Crystal record: ErTeF (P4/nmm)

ErTeF was derived from ErSF (P4/nmm) by replacing S by Te.

We optimised the atoms and lattice with plane-wave PBEsol in VASP, keeping the symmetry. We then ran the hybrid HSE06 (our DFT code) and PBEsol+U (our DFT code; an effective U of 6 eV on Er f (orthogonalised atomic orbitals)) on the result. For comparison we relaxed it with r2SCAN (our DFT code).

Computing times, on virtual CPUs of a shared AMD EPYC server
Method | k-points | One run
PBEsol (VASP) | 10×10×6 | not given
PBEsol+U (our DFT code) | 10×10×6 | 1.9 min on 4 CPUs
r2SCAN (our DFT code) | 10×10×6 | 1.7 min on 2 CPUs
HSE06 (our DFT code) | 10×10×6 | 5.2 min on 16 CPUs
HSE12s (our DFT code) | 6×6×3 | 4.3 min on 4 CPUs
One run is the wall time to compute the 6-atom cell from scratch, at fixed geometry with those k-points, plus any analysis of its bands, orbitals and charges, which differs between methods.

PBEsol: Without U the 4f levels lie too near the Fermi level. HSE06: An open 4f shell can settle in one of several states, which need not be the lowest. PBEsol+U: An open 4f shell can settle in one of several states, which need not be the lowest. r2SCAN: Without U the 4f levels lie too near the Fermi level. HSE06 tends to make a metal's bands too wide and its moments too large, so a GGA is often nearer to measurement. The density of states is a broadened average over interpolated bands, and can be 20% or more from the value at the Fermi level itself. Bulk ErTeF was computed with parallel spins. At its relaxed geometry under PBEsol, one antiparallel start ends within 15 meV per magnetic atom, so the true order is left open.

Tetragonal, P4/nmm (No. 129, origin choice 1), with a = 3.975 Å, c = 7.575 Å
F 2a (0, 0, 0)
Te 2c (0, 1/2, 0.365)
Er 2c (1/2, 0, 0.187)

Property | PBEsol | HSE06 | PBEsol+U | r2SCAN
Formation energy (eV/atom) | −2.483 | n/a | n/a | −2.633
Spin moment per atom (μB) | 0.89 | 0.86 | 0.76 | 0.92
Volume per atom (Å³) | 19.95 | n/a | n/a | 21.03
Density of states at E_F (states/eV per atom) | 2.68 | 1.42 | 1.55 | 1.91

It has no band gap in PBEsol, and the states at the Fermi level are mainly Er f. It has none in HSE06 either. All-electron WC in the program FLEUR disagrees on the density of states at E_F, giving 5.91 states/eV per atom. The machine-learned potential SevenNet-0 has no result, as it relaxes the crystal to another structure.